Relaxed structures: Ag3PSe4

In Ag3PSe4, one Ag atom in 12 (site 1 of 2) was replaced by Sn, Sb or Te. All runs used one cell of 32 atoms, in which the atoms and the lattice relaxed.

Sn substituting for Ag (site 1 of 2) in Ag3PSe4 (Pmn21), 1 in 12, relaxed in r2SCAN:
32
Lattice="0 7.0954 6.9674 0 -6.8291 6.6793 8.4075 0.1332 6.8234" pbc="T T T"
Se 0 -0.672 2.75
Ag 1.89 -2.081 3.791
P 0 1.329 3.751
Se 0 -4.625 5.759
Se 0 1.06 5.994
Se 2.824 -2.431 6.19
Se 4.238 1.018 6.255
Sn 0 -1.707 6.687
P 4.417 -1.078 6.966
Ag 0 6.799 7.038
Ag 2.05 2.423 7.053
Ag 2.051 -4.978 7.364
Ag 6.357 1.984 7.508
Se 4.332 -1.274 9.188
Se 0 -0.637 9.176
Se 4.076 5.688 9.332
Se 1.815 2.549 9.683
Se 1.913 -4.499 9.905
Se 6.495 2.463 10.049
Ag 4.63 -6 10.303
Ag 1.982 -1.801 10.395
Ag 3.777 0.962 10.447
P 0 1.46 10.497
Ag 6.425 5.161 10.539
Ag 6.517 -1.947 10.614
Se 5.584 -2.298 13.014
Se 2.022 -1.771 13.053
Se 4.17 1.152 13.079
Se 6.385 5.191 13.197
P 3.99 -0.945 13.789
Ag 6.357 2.556 13.876
Se 6.593 2.683 16.507

Sn substituting for Ag (site 1 of 2) in Ag3PSe4 (Pmn21), 1 in 12, relaxed in PBEsol:
32
Lattice="0 6.9405 6.8359 0 -6.7353 6.6096 8.2927 0.1026 6.7227" pbc="T T T"
Se 0 -0.667 2.701
P 0 1.347 3.719
Ag 1.776 -2.079 3.82
Se 0 -4.582 5.698
Se 0 1.077 5.961
Se 2.816 -2.499 6.116
Se 4.188 1.037 6.164
Sn 0 -1.728 6.439
P 4.373 -1.073 6.869
Ag 2.034 2.404 6.932
Ag 0 6.624 6.902
Ag 1.985 -4.931 7.305
Ag 6.308 1.907 7.418
Se 0 -0.719 9.008
Se 4.352 -1.307 9.108
Se 3.94 5.531 9.221
Se 1.815 2.454 9.522
Se 1.951 -4.437 9.8
Se 6.341 2.401 9.913
Ag 4.554 -5.944 10.194
Ag 2.021 -1.779 10.195
Ag 3.738 0.894 10.307
P 0 1.304 10.292
Ag 6.272 5.059 10.308
Ag 6.517 -1.977 10.543
Se 5.476 -2.396 12.838
Se 1.953 -1.786 12.815
Se 4.105 1.139 12.887
Se 6.34 5.052 12.928
P 3.919 -0.97 13.592
Ag 6.259 2.507 13.655
Se 6.477 2.556 16.245

Sn substituting for Ag (site 1 of 2) in Ag3PSe4 (Pmn21), 1 in 12, relaxed in HSE06 (doubtful: this method may have relaxed the cell to another structure than the given one):
32
Lattice="0 7.1315 6.9506 0 -6.8515 6.6507 8.5758 0.14 6.8006" pbc="T T T"
Se 0 -0.695 2.769
Ag 2.016 -2.05 3.69
P 0 1.309 3.726
Se 0 -4.645 5.733
Se 0 1.061 5.969
Se 2.827 -2.346 6.168
Se 4.34 1.026 6.241
Sn 0 -1.681 6.755
P 4.474 -1.072 6.944
Ag 2.101 2.39 7.011
Ag 0 6.785 7.027
Ag 2.118 -4.936 7.289
Ag 6.458 2.056 7.439
Se 4.349 -1.257 9.158
Se 0 -0.591 9.217
Se 4.227 5.735 9.308
Se 1.81 2.588 9.653
Se 1.904 -4.555 9.857
Se 6.672 2.436 10.007
Ag 4.881 -6.052 10.293
Ag 1.964 -1.89 10.345
Ag 3.695 0.939 10.443
Ag 6.56 -1.91 10.49
P 0 1.55 10.499
Ag 6.612 5.102 10.495
Se 5.749 -2.206 12.968
Se 2.146 -1.774 13.037
Se 4.236 1.166 13.042
Se 6.429 5.218 13.187
P 4.101 -0.932 13.744
Ag 6.474 2.53 13.811
Se 6.766 2.728 16.454

Sb substituting for Ag (site 1 of 2) in Ag3PSe4 (Pmn21), 1 in 12, relaxed in r2SCAN:
32
Lattice="0 7.1827 6.9028 0 -7.022 6.7072 8.2731 0.0804 6.805" pbc="T T T"
Se 0 -0.695 2.788
Ag 1.922 -2.165 3.71
P 0 1.329 3.742
Se 0 -4.82 5.891
Se 0 1.098 5.985
Se 2.787 -2.594 6.163
Se 4.07 0.904 6.226
Sb 0 -1.705 6.448
P 4.309 -1.176 6.964
Ag 0 6.871 7.034
Ag 1.989 2.507 7.114
Ag 2.142 -5.213 7.395
Ag 6.131 1.89 7.492
Se 0 -0.866 8.863
Se 4.169 -1.323 9.177
Se 4.104 5.779 9.274
Se 1.811 2.528 9.745
Se 1.895 -4.656 9.908
Se 6.378 2.446 10.006
Ag 4.376 -6.081 10.263
Ag 1.819 -1.958 10.38
Ag 3.897 1.021 10.36
Ag 6.351 -2.084 10.515
Ag 6.454 5.145 10.478
P 0 1.444 10.634
Se 5.486 -2.514 12.968
Se 1.984 -1.919 13.034
Se 4.203 0.984 13.031
Se 6.289 5.183 13.132
P 3.964 -1.096 13.769
Ag 6.284 2.588 13.919
Se 6.462 2.608 16.55

Sb substituting for Ag (site 1 of 2) in Ag3PSe4 (Pmn21), 1 in 12, relaxed in PBEsol:
32
Lattice="0 6.9626 6.7718 0 -6.8755 6.6515 8.1915 0.0435 6.7116" pbc="T T T"
Se 0 -0.708 2.714
P 0 1.311 3.717
Ag 1.795 -2.167 3.776
Se 0 -4.705 5.805
Se 0 1.052 5.96
Se 2.774 -2.628 6.12
Se 4.057 0.946 6.159
Sb 0 -1.778 6.289
P 4.285 -1.149 6.878
Ag 0 6.64 6.874
Ag 1.963 2.461 6.96
Ag 2.035 -5.12 7.353
Ag 6.157 1.799 7.413
Se 0 -0.845 8.819
Se 4.243 -1.373 9.105
Se 3.949 5.546 9.166
Se 1.816 2.378 9.546
Se 1.93 -4.564 9.832
Se 6.262 2.355 9.892
Ag 4.352 -6.014 10.204
Ag 1.912 -1.9 10.168
Ag 6.28 5.019 10.228
Ag 3.84 0.905 10.264
P 0 1.224 10.348
Ag 6.397 -2.123 10.487
Se 5.418 -2.584 12.832
Se 1.939 -1.915 12.79
Se 6.252 5.004 12.85
Se 4.135 0.99 12.87
P 3.907 -1.106 13.59
Ag 6.229 2.505 13.672
Se 6.375 2.422 16.258

Sb substituting for Ag (site 1 of 2) in Ag3PSe4 (Pmn21), 1 in 12, relaxed in HSE06 (doubtful: this method may have relaxed the cell to another structure than the given one):
32
Lattice="0 7.2538 6.9164 0 -7.0564 6.6839 8.3806 0.0987 6.8001" pbc="T T T"
Se 0 -0.707 2.806
P 0 1.312 3.729
Se 0 -4.848 5.891
Se 0 1.102 5.978
Se 2.779 -2.512 6.172
Se 4.135 0.931 6.236
Sb 0 -1.641 6.484
P 4.355 -1.152 6.951
Ag 0 6.882 7.028
Ag 2.004 2.531 7.139
Ag 2.18 -5.191 7.344
Ag 6.201 1.964 7.46
Se 0 -0.845 8.883
Se 4.222 -1.276 9.159
Se 4.159 5.879 9.276
Se 1.799 2.584 9.772
Se 1.892 -4.724 9.888
Se 6.489 2.431 10.004
Ag 4.515 -6.108 10.265
Ag 1.869 -2.033 10.293
Ag 3.865 1.047 10.381
Ag 6.511 5.122 10.409
Ag 6.396 -2.075 10.463
Ag 1.984 5.08 10.579
P 0 1.51 10.669
Se 5.602 -2.413 12.972
Se 2.076 -1.896 13.009
Se 4.246 1.029 13.036
Se 6.305 5.259 13.126
P 4.025 -1.053 13.751
Ag 6.377 2.63 13.939
Se 6.582 2.683 16.572

Te substituting for Ag (site 1 of 2) in Ag3PSe4 (Pmn21), 1 in 12, relaxed in r2SCAN:
32
Lattice="-0.159 7.0486 6.601 -0.0914 -7.1625 6.7111 8.2952 -0.0964 6.5023" pbc="T T T"
Se 0.39 -0.378 2.291
P 0.167 1.466 3.533
Ag 3.65 0.613 3.75
Ag 1.887 -1.89 3.84
Se 0.092 1.069 5.741
Se 0.034 -5.954 5.817
Se 4.34 0.684 6.292
Se 2.046 -2.217 6.423
Se 1.583 4.644 6.613
P 4.088 -1.46 6.906
Ag 2.167 -4.795 7.041
Ag 2.217 2.008 7.116
Se 4.434 -1.772 9.063
Se 0.409 -0.468 9.069
Se 4.195 5.474 9.061
Se 6.527 2.344 9.498
Se 1.927 -4.553 9.713
Se 1.908 2.516 9.744
Ag 7.088 -2.215 9.848
P 0.021 1.436 10.206
Ag 3.244 0.196 10.271
Ag 1.39 -2.143 10.747
Se 5.292 4.34 12.185
Ag 7.449 5.676 12.288
Se 4.651 -2.981 12.382
Te 6.953 -1.836 12.62
Se 3.863 0.519 12.835
Ag 6.708 2.564 13.436
Ag 6.583 -4.58 13.61
P 3.467 -1.481 13.654
Ag 6.845 -2.264 16.043
Se 6.438 2.261 15.999

Te substituting for Ag (site 1 of 2) in Ag3PSe4 (Pmn21), 1 in 12, relaxed in PBEsol:
32
Lattice="-0.1195 6.8926 6.4328 -0.0869 -7.0567 6.5961 8.1291 -0.1003 6.3885" pbc="T T T"
Se 0.446 -0.416 2.133
P 0.229 1.406 3.444
Ag 1.826 -1.85 3.796
Ag 3.664 0.598 3.758
Se 0.151 1.007 5.683
Se -0.023 -5.882 5.784
Se 4.335 0.664 6.25
Se 1.883 -2.201 6.347
Se 1.503 4.53 6.466
P 3.978 -1.488 6.799
Ag 2.095 -4.754 6.898
Ag 2.244 1.995 6.96
Se 0.496 -0.495 8.806
Se 4.16 5.32 8.921
Se 4.339 -1.856 8.961
Se 6.412 2.292 9.329
Se 2.008 -4.511 9.527
Se 1.936 2.465 9.545
Ag 6.958 -2.155 9.6
P 0.034 1.385 10
Ag 3.116 0.118 10.072
Ag 1.366 -2.168 10.512
Se 5.173 4.135 11.858
Ag 7.267 5.515 11.935
Se 4.567 -3.063 12.128
Te 6.817 -1.65 12.3
Se 3.859 0.494 12.546
Ag 6.543 2.433 13.169
Ag 6.563 -4.306 13.403
P 3.436 -1.52 13.377
Ag 6.769 -2.26 15.646
Se 6.268 2.204 15.693

Te substituting for Ag (site 1 of 2) in Ag3PSe4 (Pmn21), 1 in 12, relaxed in HSE06 (doubtful: this method may have relaxed the cell to another structure than the given one):
32
Lattice="-0.0579 7.0823 6.6939 -0.1176 -7.1292 6.7315 8.4721 0.0127 6.6081" pbc="T T T"
Se 0.419 -0.423 2.351
P 0.159 1.437 3.532
Ag 3.716 0.649 3.768
Ag 1.998 -1.956 3.858
Se 0.058 -5.821 5.842
Se 0.072 1.046 5.753
Se 4.388 0.773 6.321
Se 2.204 -2.155 6.454
Se 1.83 4.734 6.635
P 4.21 -1.362 6.967
Ag 2.243 -4.736 7.091
Ag 2.211 2.044 7.118
Se 4.503 -1.649 9.139
Se 0.338 -0.466 9.235
Se 4.344 5.534 9.167
Se 6.732 2.446 9.597
Se 1.893 -4.551 9.776
Se 1.939 2.512 9.759
Ag 7.159 -2.062 9.972
P 0.064 1.465 10.309
Ag 3.444 0.376 10.391
Ag 1.593 -2.089 10.783
Se 5.636 4.556 12.418
Se 4.917 -2.794 12.485
Te 7.198 -1.612 12.744
Ag 7.759 5.953 12.727
Se 4.049 0.623 12.975
Ag 6.827 2.569 13.637
Ag 6.541 -4.614 13.698
P 3.663 -1.388 13.769
Se 6.672 2.432 16.231
Ag 6.912 -2.086 16.368
